Relaxed structures: PdNiSi

In PdNiSi, one Si atom in 9 (next to 3 Ni and 6 Pd) was replaced by Cu, Ga or Sn. All runs used one cell of 27 atoms, in which the atoms and the lattice relaxed.

Cu substituting for Si (next to 3 Ni and 6 Pd) in PdNiSi (P31m), 1 in 9, relaxed in LDA:
{"group": "R3", "cell": {"a": 10.402, "c": 10.372}, "sites": [["Cu", "3a", 0, 0, 0.9958], ["Ni", "9b", 0.0765, 0.4949, 0.6678], ["Ni", "9b", 0.0831, 0.2484, 0.6688], ["Ni", "9b", 0.085, 0.5036, 0.9976], ["Pd", "9b", 0.1903, 0.7331, 0.4989], ["Pd", "9b", 0.1923, 0.1292, 0.5015], ["Pd", "9b", 0.1941, 0.7323, 0.8325], ["Si", "3a", 0, 0, 0.3233], ["Si", "3a", 0, 0, 0.6793], ["Si", "9b", 0.0004, 0.3319, 0.5003], ["Si", "9b", 0.0009, 0.665, 0.6665]]}

Cu substituting for Si (next to 3 Ni and 6 Pd) in PdNiSi (P31m), 1 in 9, relaxed in r2SCAN:
{"group": "R3", "cell": {"a": 10.532, "c": 10.514}, "sites": [["Cu", "3a", 0, 0, 0.3296], ["Ni", "9b", 0.0759, 0.4942, 0.0014], ["Ni", "9b", 0.0828, 0.2484, 0.0022], ["Ni", "9b", 0.0851, 0.5038, 0.3307], ["Pd", "9b", 0.1901, 0.7334, 0.8318], ["Pd", "9b", 0.1926, 0.1292, 0.8348], ["Pd", "9b", 0.1932, 0.7327, 0.1663], ["Si", "3a", 0, 0, 0.0121], ["Si", "3a", 0, 0, 0.6563], ["Si", "9b", 0.0005, 0.3318, 0.8337], ["Si", "9b", 0.0014, 0.6695, 0.3332]]}

Ga substituting for Si (next to 3 Ni and 6 Pd) in PdNiSi (P31m), 1 in 9, relaxed in LDA:
{"group": "R3", "cell": {"a": 10.457, "c": 10.318}, "sites": [["Ga", "3a", 0, 0, 0.3317], ["Ni", "9b", 0.0767, 0.4973, 0.0003], ["Ni", "9b", 0.083, 0.2478, 0.0021], ["Ni", "9b", 0.0851, 0.5036, 0.3311], ["Pd", "9b", 0.1938, 0.7342, 0.8331], ["Pd", "9b", 0.1944, 0.1305, 0.834], ["Pd", "9b", 0.1961, 0.7336, 0.1661], ["Si", "3a", 0, 0, 0.0073], ["Si", "3a", 0, 0, 0.6603], ["Si", "9b", 0.0004, 0.6669, 0.3333], ["Si", "9b", 0.0022, 0.3355, 0.5001]]}

Ga substituting for Si (next to 3 Ni and 6 Pd) in PdNiSi (P31m), 1 in 9, relaxed in r2SCAN:
{"group": "R3", "cell": {"a": 10.582, "c": 10.462}, "sites": [["Ga", "3a", 0, 0, 0.9985], ["Ni", "9b", 0.0762, 0.4967, 0.667], ["Ni", "9b", 0.0827, 0.2477, 0.6689], ["Ni", "9b", 0.0852, 0.2482, 0.331], ["Pd", "9b", 0.1933, 0.7345, 0.4997], ["Pd", "9b", 0.1945, 0.1305, 0.5007], ["Pd", "9b", 0.1957, 0.7339, 0.8328], ["Si", "3a", 0, 0, 0.3267], ["Si", "3a", 0, 0, 0.6739], ["Si", "9b", 0.0001, 0.6664, 0.6667], ["Si", "9b", 0.0024, 0.3357, 0.1668]]}

Sn substituting for Si (next to 3 Ni and 6 Pd) in PdNiSi (P31m), 1 in 9, relaxed in LDA:
{"group": "R3", "cell": {"a": 10.555, "c": 10.343}, "sites": [["Ni", "9b", 0.0708, 0.4931, 0.6688], ["Ni", "9b", 0.0813, 0.2464, 0.6697], ["Ni", "9b", 0.0843, 0.2463, 0.3296], ["Pd", "9b", 0.1878, 0.7369, 0.4959], ["Pd", "9b", 0.191, 0.7361, 0.8355], ["Pd", "9b", 0.1934, 0.13, 0.5014], ["Si", "3a", 0, 0, 0.3262], ["Si", "3a", 0, 0, 0.6734], ["Si", "9b", 0.0001, 0.6669, 0.3328], ["Si", "9b", 0.0005, 0.3293, 0.5007], ["Sn", "3a", 0, 0, 0.9975]]}

Sn substituting for Si (next to 3 Ni and 6 Pd) in PdNiSi (P31m), 1 in 9, relaxed in r2SCAN:
{"group": "R3", "cell": {"a": 10.679, "c": 10.496}, "sites": [["Ni", "9b", 0.0705, 0.4925, 0.6688], ["Ni", "9b", 0.081, 0.2465, 0.6696], ["Ni", "9b", 0.0842, 0.2462, 0.3297], ["Pd", "9b", 0.1874, 0.7371, 0.4958], ["Pd", "9b", 0.1906, 0.7361, 0.8355], ["Pd", "9b", 0.1937, 0.13, 0.5015], ["Si", "3a", 0, 0, 0.3265], ["Si", "3a", 0, 0, 0.673], ["Si", "9b", 0.0001, 0.6668, 0.9995], ["Si", "9b", 0.0004, 0.3293, 0.5007], ["Sn", "3a", 0, 0, 0.9975]]}
